Crystal record: HfTiSe2Te2 (P2/m)

The starting structure is that of HfTe2 (P-3m1), with half of the Hf replaced by Ti and half of the Te replaced by Se in one ordered arrangement.

We optimised the atoms and lattice with plane-wave PBE+D3(BJ) in GPAW, keeping the symmetry.

Computing times, on virtual CPUs of a shared server
Method | k-points | One run
PBE+D3(BJ) (GPAW) | 6×10×6 | 1.9 min on 6 CPUs
One run is the wall time to compute the 6-atom cell from scratch, at fixed geometry with those k-points, plus any analysis of its bands, orbitals and charges, which differs between methods.

The density of states is a broadened average over interpolated bands, and can be 20% or more from the value at the Fermi level itself. A review of the runs doubts the density of states from PBE+D3(BJ) (GPAW), as the k-mesh, or the interpolation on it, may be too coarse.

data_HfTiSe2Te2
_symmetry_space_group_name_H-M 'P2/m'
_symmetry_Int_Tables_number 10
_cell_length_a 6.295
_cell_length_b 3.661
_cell_length_c 6.394
_cell_angle_alpha 90
_cell_angle_beta 91.64
_cell_angle_gamma 90
loop_
_atom_site_label
_atom_site_fract_x
_atom_site_fract_y
_atom_site_fract_z
Ti1 0 0 0
Se1 0.2387 0.5 0.1656
Te1 0.2954 0 0.6856
Hf1 0 0.5 0.5

Property | PBE+D3(BJ)
Formation energy (eV/atom) | −0.964
Volume per atom (Å³) | 24.55
Density of states at E_F (states/eV per atom) | 0.33

It has no band gap in PBE+D3(BJ).